Ge4SSeTe2 (I-42m)

This crystal was modelled from Cd4SSeTe2 (I-42m) by replacing Cd by Ge.

Method
Structure relaxed by PBEsol in the program GPAW. Relaxed separately: LDA (Quantum ESPRESSO).

Computing times, on virtual CPUs of a shared Intel Xeon server
Method | k-points | One run
PBEsol (GPAW) | 8×8×8 | 5.1 min on 2 CPUs
LDA (Quantum ESPRESSO) | 8×8×8 | not given
r2SCAN (VASP) | 8×8×8 | not given
HSE06 (VASP) | 4×4×4 | not given
One run is the wall time to compute the 8-atom cell from scratch, at fixed geometry with those k-points, plus any analysis of its bands, orbitals and charges, which differs between methods.

The cell's proportions changed by 38% as it relaxed. A machine-learned potential finds that this structure, once disturbed, distorts and gains at least 229 meV per atom. The formation energy's elemental references include the S8 molecule. Optical values are for the mean permittivity over polarisations, from direct transitions, broadened by 0.1 eV or more, and lack excitons, local fields and phonons. They have a k-mesh of their own (12×12×12), which can leave them a few per cent off. Free electrons have Gaussian fillings of 0.2 eV here, and an assumed damping of 0.1 eV. In tests on known metals, the reflectance of orange or red light was typically 5 points off, but up to 30 in coloured ones such as copper and gold. In tests on known crystals, the index and extinction at 193 nm were typically 0.1 off, and at times 0.6. The density of states is a broadened average over interpolated bands, and can be 20% or more from the value at the Fermi level itself.

Structure
The crystal is tetragonal (I-42m). Its primitive cell in fractional coordinates:
a, b, c = 8.481, 8.481, 8.481 Å; α, β, γ = 142.3°, 142.3°, 54.38°
S 0.5 0.5 0
Se 0 0 0
Ge 0.1468 0.6248 0
Ge 0.3752 0.3752 0.522
Ge 0.6248 0.1468 0
Ge 0.8532 0.8532 0.478
Te 0.25 0.75 0.5
Te 0.75 0.25 0.5

Properties
Formation energy (eV/atom): PBEsol gives 0.138, LDA gives 0.150
Volume per atom (Å³): PBEsol gives 28.33, LDA gives 27.30
Reflectance at 589 nm (%): PBEsol gives 42.7
Refractive index at 589 nm: PBEsol gives 2.87
Extinction coefficient at 193 nm: PBEsol gives 2.11
Density of states at E_F (states/eV per atom): PBEsol gives 0.41, LDA gives 0.42

It has no band gap in PBEsol. Local-orbital vdW-DF-C09 in the program SIESTA disagrees on the volume per atom, giving 30.45 Å³. rVV10 in the program VASP has no result, as its cell changes shape by over a third as it relaxes. VdW-DF3-opt2 in the program Quantum ESPRESSO has no result, as it relaxes the crystal to another structure.

Stability
In PBEsol it is unstable against its elements.